Relaxed structures: NiO2

In NiO2, every Ni atom was replaced by Pd or Pt. Each began in the structure of NiO2, and the atoms and the lattice relaxed within its symmetry.

NiO2 (P-3m1), relaxed in SCAN+rVV10 (VASP):
{"group": "P-3m1", "cell": {"a": 2.773, "c": 4.381}, "sites": [["Ni", "1a", 0, 0, 0], ["O", "2d", "1/3", "2/3", 0.2155]]}

NiO2 (P-3m1), relaxed in LDA+U (SIESTA):
{"group": "P-3m1", "cell": {"a": 2.758, "c": 4.166}, "sites": [["Ni", "1a", 0, 0, 0], ["O", "2d", "1/3", "2/3", 0.2251]]}

PdO2 (P-3m1), relaxed in rev-vdW-DF2 (VASP) (doubtful: two programs disagree under rev-vdW-DF2):
{"group": "P-3m1", "cell": {"a": 3.078, "c": 4.173}, "sites": [["O", "2d", "1/3", "2/3", 0.2329], ["Pd", "1a", 0, 0, 0]]}

PdO2 (P-3m1), relaxed in r2SCAN+rVV10 (VASP):
{"group": "P-3m1", "cell": {"a": 3.057, "c": 4.101}, "sites": [["O", "2d", "1/3", "2/3", 0.2358], ["Pd", "1a", 0, 0, 0]]}

PdO2 (P-3m1), relaxed in SCAN+rVV10 (VASP):
{"group": "P-3m1", "cell": {"a": 3.048, "c": 4.139}, "sites": [["O", "2d", "1/3", "2/3", 0.2336], ["Pd", "1a", 0, 0, 0]]}

PdO2 (P-3m1), relaxed in LDA+U (SIESTA):
{"group": "P-3m1", "cell": {"a": 3.037, "c": 3.96}, "sites": [["O", "2d", "1/3", "2/3", 0.242], ["Pd", "1a", 0, 0, 0]]}

PtO2 (P-3m1), relaxed in r2SCAN+D3(BJ) (VASP):
{"group": "P-3m1", "cell": {"a": 3.131, "c": 4.063}, "sites": [["O", "2d", "1/3", "2/3", 0.2295], ["Pt", "1a", 0, 0, 0]]}

PtO2 (P-3m1), relaxed in SCAN+rVV10 (VASP):
{"group": "P-3m1", "cell": {"a": 3.117, "c": 4.033}, "sites": [["O", "2d", "1/3", "2/3", 0.2303], ["Pt", "1a", 0, 0, 0]]}

PtO2 (P-3m1), relaxed in LDA+U (SIESTA):
{"group": "P-3m1", "cell": {"a": 3.112, "c": 3.877}, "sites": [["O", "2d", "1/3", "2/3", 0.2368], ["Pt", "1a", 0, 0, 0]]}

PdO2 (P-3m1), held on the lattice of NiO2, relaxed in r2SCAN+D3(BJ) (VASP):
{"group": "P-3m1", "cell": {"a": 2.78, "c": 4.35}, "sites": [["O", "2d", "1/3", "2/3", 0.2599], ["Pd", "1a", 0, 0, 0]]}

PdO2 (P-3m1), held on the lattice of NiO2, relaxed in rev-vdW-DF2 (VASP):
{"group": "P-3m1", "cell": {"a": 2.812, "c": 4.311}, "sites": [["O", "2d", "1/3", "2/3", 0.2619], ["Pd", "1a", 0, 0, 0]]}

PdO2 (P-3m1), held on the lattice of NiO2, relaxed in r2SCAN+rVV10 (VASP):
{"group": "P-3m1", "cell": {"a": 2.779, "c": 4.276}, "sites": [["O", "2d", "1/3", "2/3", 0.2642], ["Pd", "1a", 0, 0, 0]]}

PdO2 (P-3m1), held on the lattice of NiO2, relaxed in SCAN+rVV10 (VASP):
{"group": "P-3m1", "cell": {"a": 2.773, "c": 4.381}, "sites": [["O", "2d", "1/3", "2/3", 0.258], ["Pd", "1a", 0, 0, 0]]}

PdO2 (P-3m1), held on the lattice of NiO2, relaxed in LDA+U (SIESTA):
{"group": "P-3m1", "cell": {"a": 2.758, "c": 4.165}, "sites": [["O", "2d", "1/3", "2/3", 0.2711], ["Pd", "1a", 0, 0, 0]]}
